Relaxed structures: Pb6Se5

Films of Pb6Se5 with (010) faces were cut to different thicknesses. Each has the bulk's composition, and bare surfaces. The in-plane lattice was held at the bulk's, and all atoms relaxed.

The (010) surface of Pb6Se5 (C2/m), 6.3 Å film, relaxed in r2SCAN:
11
Lattice="7.4824 -0.0041 0 -2.4443 6.9997 0 0 0 17.4757" pbc="T T F"
Se 0 0 6.638
Se 2.519 3.498 6.646
Pb 4.924 1.621 6.901
Pb 0.114 5.375 6.901
Pb 1.476 1.597 8.738
Se -1.222 3.5 8.738
Pb 3.562 5.398 8.738
Pb 4.924 1.621 10.575
Pb 0.114 5.375 10.575
Se 0 0 10.838
Se 2.519 3.498 10.83

The (010) surface of Pb6Se5 (C2/m), 6.3 Å film, relaxed in PBEsol:
11
Lattice="7.4041 0.0032 0 -2.412 6.8908 0 0 0 17.4757" pbc="T T F"
Se 0 0 6.652
Se 2.496 3.447 6.661
Pb 4.824 1.536 6.964
Pb 0.168 5.358 6.964
Pb 1.419 1.595 8.738
Se -1.206 3.445 8.738
Pb 3.573 5.299 8.738
Pb 4.824 1.536 10.512
Pb 0.168 5.358 10.512
Se 0 0 10.824
Se 2.496 3.447 10.815

The (010) surface of Pb6Se5 (C2/m), 12.6 Å film, relaxed in r2SCAN:
22
Lattice="7.4824 -0.0041 0 -2.4443 6.9997 0 0 0 23.8" pbc="T T F"
Se 0 0 6.481
Se 2.519 3.498 6.486
Pb 4.915 1.615 6.699
Pb 0.123 5.381 6.699
Pb 1.391 1.659 8.363
Se -1.222 3.5 8.426
Pb 3.647 5.337 8.363
Pb 4.987 1.741 10.866
Se 2.519 3.498 10.93
Pb 0.051 5.254 10.866
Se 0 0 11.014
Se -1.222 3.5 12.786
Se 3.741 -0.002 12.87
Pb 1.273 1.755 12.934
Pb 3.765 5.241 12.934
Se 0 0 15.374
Pb 4.87 1.837 15.437
Pb 0.169 5.159 15.437
Pb 1.346 1.881 17.101
Pb 3.692 5.115 17.101
Se 3.741 -0.002 17.314
Se -1.222 3.5 17.319

The (010) surface of Pb6Se5 (C2/m), 12.6 Å film, relaxed in PBEsol:
22
Lattice="7.4041 0.0032 0 -2.412 6.8908 0 0 0 23.8" pbc="T T F"
Se 0 0 6.59
Se 2.496 3.447 6.594
Pb 4.815 1.536 6.892
Pb 0.177 5.358 6.892
Pb 1.354 1.641 8.505
Se -1.206 3.445 8.535
Pb 3.638 5.253 8.505
Pb 4.93 1.689 10.852
Se 2.496 3.447 10.914
Pb 0.062 5.205 10.852
Se 0 0 11.006
Se -1.206 3.445 12.794
Se 3.702 0.002 12.886
Pb 1.268 1.759 12.948
Pb 3.724 5.135 12.948
Se 0 0 15.265
Pb 4.844 1.807 15.295
Pb 0.148 5.087 15.295
Pb 1.383 1.913 16.908
Pb 3.609 4.981 16.908
Se 3.702 0.002 17.206
Se -1.206 3.445 17.21

The (010) surface of Pb6Se5 (C2/m), 19.0 Å film, relaxed in r2SCAN:
33
Lattice="7.4824 -0.0041 0 -2.4443 6.9997 0 0 0 30.1243" pbc="T T F"
Se 0 0 6.445
Se 2.519 3.498 6.49
Pb 4.913 1.607 6.754
Pb 0.125 5.389 6.754
Pb 1.398 1.636 8.365
Pb 3.64 5.36 8.365
Se -1.222 3.5 8.482
Pb 4.98 1.733 10.709
Pb 0.058 5.263 10.709
Se 2.519 3.498 10.78
Se 0 0 11.002
Se -1.222 3.5 12.785
Se 3.741 -0.002 12.892
Pb 1.302 1.816 12.913
Pb 3.736 5.18 12.913
Se 0 0 15.062
Pb 5.042 1.731 15.062
Pb -0.004 5.264 15.062
Se 3.741 -0.002 17.232
Pb 1.302 1.816 17.211
Pb 3.736 5.18 17.211
Se -1.222 3.5 17.339
Se 0 0 19.122
Se 2.519 3.498 19.345
Pb 4.98 1.733 19.415
Pb 0.058 5.263 19.415
Se -1.222 3.5 21.642
Pb 1.398 1.636 21.759
Pb 3.64 5.36 21.759
Pb 4.913 1.607 23.37
Pb 0.125 5.389 23.37
Se 2.519 3.498 23.634
Se 0 0 23.679

The (010) surface of Pb6Se5 (C2/m), 19.0 Å film, relaxed in PBEsol:
33
Lattice="7.4041 0.0032 0 -2.412 6.8908 0 0 0 30.1243" pbc="T T F"
Se 0 0 6.576
Se 2.496 3.447 6.639
Pb 4.802 1.51 6.965
Pb 0.19 5.384 6.965
Pb 1.342 1.623 8.534
Pb 3.65 5.271 8.534
Se -1.206 3.445 8.579
Pb 4.91 1.672 10.75
Se 2.496 3.447 10.839
Pb 0.082 5.222 10.75
Se 0 0 11.069
Se -1.206 3.445 12.828
Se 3.702 0.002 12.927
Pb 1.299 1.811 12.982
Pb 3.693 5.083 12.982
Se 0 0 15.062
Pb 4.996 1.746 15.062
Pb -0.004 5.148 15.062
Pb 1.299 1.811 17.142
Pb 3.693 5.083 17.142
Se 3.702 0.002 17.198
Se -1.206 3.445 17.296
Se 0 0 19.055
Se 2.496 3.447 19.285
Pb 4.91 1.672 19.374
Pb 0.082 5.222 19.374
Se -1.206 3.445 21.545
Pb 1.342 1.623 21.59
Pb 3.65 5.271 21.59
Pb 4.802 1.51 23.159
Pb 0.19 5.384 23.159
Se 0 0 23.548
Se 2.496 3.447 23.485
